Relaxed structures: Se

One point defect at a time was put into pure Se: Se vacancy; Se interstitial; H interstitial. The perfect cell has 27 atoms. Its lattice was held, and the atoms relaxed.

Se (P3221), relaxed in PBEsol (GPAW):
{"group": "P3_221", "cell": {"a": 4.015, "c": 5.13}, "sites": [["Se", "3b", 0, 0.7533, "5/6"]]}

A neutral Se vacancy in Se (P3221), 27-atom cell, relaxed in PBEsol (GPAW):
{"group": "C2", "cell": {"a": 12.395, "b": 12.045, "c": 8.642, "beta": 92.29}, "sites": [["Se", "2b", 0, 0.3512, 0.5], ["Se", "2b", 0, 0.697, 0.5], ["Se", "4c", 0.0138, 0.9832, 0.8664], ["Se", "4c", 0.0161, 0.3232, 0.8609], ["Se", "4c", 0.0163, 0.652, 0.8625], ["Se", "4c", 0.1317, 0.1495, 0.4679], ["Se", "4c", 0.1484, 0.8241, 0.4695], ["Se", "4c", 0.1516, 0.4846, 0.4677], ["Se", "4c", 0.1638, 0.1967, 0.8284], ["Se", "4c", 0.168, 0.5279, 0.8287], ["Se", "4c", 0.1691, 0.8593, 0.8342], ["Se", "4c", 0.18, 0.1581, 0.2111], ["Se", "4c", 0.1804, 0.4852, 0.1964], ["Se", "4c", 0.1806, 0.8182, 0.1994]]}

A neutral Se interstitial in Se (P3221), 27-atom cell, relaxed in PBEsol (GPAW):
28
Lattice="0 6.9541 5.13 -6.0224 3.4771 -5.13 -6.0224 -3.4771 5.13" pbc="T T T"
Se -5.157 4.468 -3.229
Se -4.577 3.217 -1.215
Se -4.411 6.209 0.032
Se -6.493 2.725 0.085
Se -2.059 2.866 0.133
Se -1.258 0.343 1.272
Se -4.506 0.939 1.675
Se -8.288 0.952 1.723
Se -2.534 4.624 1.743
Se -8.524 7.748 1.674
Se -4.495 7.927 1.746
Se -6.502 4.469 1.762
Se -10.495 4.642 1.801
Se -1.134 3.26 3.294
Se -3.031 0.032 3.39
Se -6.74 0.219 3.436
Se -5.007 3.584 3.445
Se -6.975 7.032 3.411
Se -3.048 6.983 3.418
Se -9.005 3.653 3.453
Se -0.672 5.545 4.84
Se -2.552 2.531 5.093
Se -4.527 6.133 5.137
Se -4.514 -0.533 5.2
Se -6.473 2.746 5.174
Se -8.396 6.169 5.171
Se -6.497 4.428 6.916
Se -5.172 3.434 8.671

A neutral H interstitial in Se (P3221), 27-atom cell, relaxed in PBEsol (GPAW):
28
Lattice="0 6.9541 5.13 -6.0224 3.4771 -5.13 -6.0224 -3.4771 5.13" pbc="T T T"
Se -6.632 4.329 -3.487
Se -5.069 3.527 -1.829
Se -2.579 2.752 -0.056
Se -4.564 6.131 0.001
Se -6.627 2.53 0.102
Se -8.306 1.11 1.639
Se -6.549 4.306 1.737
Se -10.576 4.421 1.735
Se -2.571 4.417 1.708
Se -8.545 7.886 1.679
Se -4.589 7.855 1.702
Se -4.523 0.889 1.752
H -9.81 0.482 2.352
Se -5.069 3.503 3.448
Se -1.077 3.494 3.39
Se -7.033 7.032 3.388
Se -3.088 7.03 3.417
Se -6.97 0.05 3.471
Se -3.006 0.019 3.458
Se -9.096 3.59 3.466
Se -2.528 2.664 5.126
Se -0.549 6.118 5.074
Se -8.507 6.237 5.108
Se -4.544 6.153 5.143
Se -4.517 -0.791 5.174
Se -6.562 2.662 5.173
Se -6.547 4.397 6.844
Se -5.054 3.554 8.538
